Relaxed structures: YCoC2

Films of YCoC2 with (010) faces were cut to different thicknesses. Each has the bulk's composition, and bare surfaces. Indices refer to the conventional cell of the ordered crystal (Amm2). The in-plane lattice was held at the bulk's, and all atoms relaxed.

YCoC2 (Amm2), relaxed in PBE (Quantum ESPRESSO):
{"group": "Amm2", "cell": {"a": 3.584, "b": 4.501, "c": 5.973}, "sites": [["C", "4e", 0.5, 0.1535, 0.3038], ["Co", "2b", 0.5, 0, 0.6144], ["Y", "2a", 0, 0, 0.9979]]}

The (010) surface of YCoC2 (Amm2), 4.5 Å film, relaxed in PBE (Quantum ESPRESSO):
8
Lattice="5.973 0 0 0 3.5836 0 0 0 16.6343" pbc="T T F"
C 1.176 1.792 6.697
Y 2.882 0 7.217
Co 5.333 1.792 7.165
C 1.24 1.792 8.054
C 4.227 1.792 8.58
Y 5.869 0 9.418
Co 2.346 1.792 9.47
C 4.163 1.792 9.937

The (010) surface of YCoC2 (Amm2), 6.8 Å film, relaxed in PBE (Quantum ESPRESSO):
12
Lattice="5.973 0 0 0 3.5836 0 0 0 18.889" pbc="T T F"
C 1.117 1.792 6.591
Y 2.981 0 7.179
Co 5.302 1.792 7.259
C 1.286 1.792 7.913
C 4.139 1.792 8.737
Y 5.915 0 9.444
Co 2.301 1.792 9.444
C 4.139 1.792 10.152
C 1.286 1.792 10.976
Co 5.302 1.792 11.63
Y 2.981 0 11.71
C 1.117 1.792 12.298

The (010) surface of YCoC2 (Amm2), 9.0 Å film, relaxed in PBE (Quantum ESPRESSO):
16
Lattice="5.973 0 0 0 3.5836 0 0 0 21.1437" pbc="T T F"
C 1.136 1.792 6.615
Y 2.974 0 7.177
Co 5.3 1.792 7.249
C 1.28 1.792 7.943
C 4.139 1.792 8.714
Y 5.95 0 9.422
Co 2.302 1.792 9.47
C 4.155 1.792 10.112
C 1.169 1.792 11.032
Y 2.963 0 11.721
Co 5.289 1.792 11.674
C 1.153 1.792 12.43
C 4.266 1.792 13.201
Co 2.314 1.792 13.894
Y 5.96 0 13.967
C 4.123 1.792 14.529

The (010) surface of YCoC2 (Amm2), 11.3 Å film, relaxed in PBE (Quantum ESPRESSO):
20
Lattice="5.973 0 0 0 3.5836 0 0 0 23.3984" pbc="T T F"
C 1.124 1.792 6.604
Y 2.976 0 7.178
Co 5.293 1.792 7.26
C 1.281 1.792 7.928
C 4.142 1.792 8.732
Y 5.946 0 9.43
Co 2.302 1.792 9.454
C 4.152 1.792 10.134
C 1.178 1.792 11.011
Y 3.013 0 11.699
Co 5.303 1.792 11.699
C 1.178 1.792 12.388
C 4.152 1.792 13.264
Co 2.302 1.792 13.944
Y 5.946 0 13.968
C 4.142 1.792 14.667
C 1.281 1.792 15.47
Co 5.293 1.792 16.138
Y 2.976 0 16.22
C 1.124 1.792 16.795
